Trigonal Ba3La3LuO9 from first principles

This crystal was modelled from Ba3Y4O9 (R3) by replacing 75% of the Y by La in an ordered pattern, then replacing Y by Lu.

Method
We optimised the atoms and lattice with plane-wave PBEsol in VASP, keeping the symmetry. We then ran the hybrid HSE06 (VASP) on the result. For comparison we relaxed it with the machine-learned potential SevenNet-l3i5.

Computing times, on virtual CPUs of a shared Intel Xeon server
Method | k-points | One run
PBEsol (VASP) | 5×5×5 | 3.7 min on 12 CPUs
r2SCAN (VASP) | 5×5×5 | 4.6 min on 16 CPUs
SCAN+rVV10 (VASP) | 5×5×5 | 14 min on 4 CPUs
HSE06 (VASP) | 3×3×3 | 18 min on 16 CPUs
HSE12 (VASP) | 3×3×3 | 22 min on 16 CPUs
HSE06+BSE (VASP) | 4×4×4 | 42 min on 16 CPUs
SevenNet-l3i5 | n/a | under 1 s on 1 CPU
One run is the wall time to compute the 16-atom cell from scratch, at fixed geometry with those k-points, plus any analysis of its bands, orbitals and charges, which differs between methods. The time of a method with +BSE in its name includes its semilocal bands and screening, but not the run whose gap it borrows.

Structure
{"space_group": "R3 (No. 146, hexagonal axes)", "abc_angstrom": [6.208, 6.208, 26.582], "angles": [90, 90, 120], "sites": [["O", "9b", 0.0351, 0.6321, 0.0344], ["O", "9b", 0.3246, 0.0672, 0.2481], ["O", "9b", 0.0076, 0.5639, 0.1408], ["La", "3a", 0, 0, 0.3019], ["Lu", "3a", 0, 0, 0.4262], ["La", "3a", 0, 0, 0.7386], ["La", "3a", 0, 0, 0.8653], ["Ba", "3a", 0, 0, 0.9975], ["Ba", "3a", 0, 0, 0.1647], ["Ba", "3a", 0, 0, 0.5591]]}

Stability
At 0 K, SevenNet-l3i5 finds no imaginary vibration in a supercell of 64 atoms.

Properties
Property | Method and value
Band gap (eV) | PBEsol gives 2.97, HSE06 gives 4.51
Formation energy (eV/atom) | PBEsol gives −3.160, SevenNet-l3i5 gives −3.093
Volume per atom (Å³) | PBEsol gives 18.48, SevenNet-l3i5 gives 19.27
Bulk modulus (GPa) | SevenNet-l3i5 gives 89
Harmonic-mean electron mass (m_e) | PBEsol gives 0.496
Harmonic-mean hole mass (m_e) | PBEsol gives 1.50

In PBEsol the gap is direct; the valence edge is mainly O p. Excitons were added by the Bethe-Salpeter equation (HSE06+BSE, in VASP), on PBEsol bands moved rigidly to the gap of HSE06. The equation's k-mesh and limited bands can put its refractive index 5% off, or 10% near the absorption edge. HSE06's gap is often 1 to 3 eV too narrow in a wide-gap crystal, and about 1 eV in a thin film, which puts the excitons too low by as much, and an index up to 15% too high. In HSE06+BSE, the mean refractive index at 589 nm is 2.08.